Computed properties of NbVS3Te (P3m1)

NbVS3Te was modelled from NbMoS3Te (P3m1; itself made from MoS2 by substitution) by replacing Mo by V.

The geometry is from PBE+D3(BJ) (VASP, 500 eV cutoff) under symmetry constraints. Single-point runs followed with LDA (GPAW).

Computing times, on virtual CPUs of a shared server
Method | k-points | One run
PBE+D3(BJ) (VASP) | 13×13×3 | not given
LDA (GPAW) | 13×13×3 | 4.4 min on 2 CPUs
One run is the wall time to compute the 6-atom cell from scratch, at fixed geometry with those k-points, plus any analysis of its bands, orbitals and charges, which differs between methods.

The density of states is a broadened average over interpolated bands, and can be 20% or more from the value at the Fermi level itself. The formation energy's elemental references include the S8 molecule. The spins were started parallel, and another order may lie lower.

Property | Method and value
Formation energy (eV/atom) | PBE+D3(BJ) gives −0.909
Spin moment per atom (μB) | PBE+D3(BJ) gives 0.13, LDA gives 0.11
Volume per atom (Å³) | PBE+D3(BJ) gives 19.29
Density of states at E_F (states/eV per atom) | PBE+D3(BJ) gives 0.58, LDA gives 0.73

It has no band gap in PBE+D3(BJ), and the states at the Fermi level are mainly Nb d and V d.

The crystal is trigonal (P3m1). Its primitive cell in JSON:
{"lattice_angstrom": [[1.6606, -2.8762, 0.0], [-3.3211, 0.0, 0.0], [0.0, 0.0, -12.1164]], "species": ["S", "S", "S", "Nb", "V", "Te"], "fractional": [[0.6667, 0.3333, 0.3865], [0.3333, 0.6667, 0.6174], [0.6667, 0.3333, 0.1298], [0.3333, 0.6667, 0.2585], [0.6667, 0.3333, 0.7249], [0.3333, 0.6667, 0.8828]]}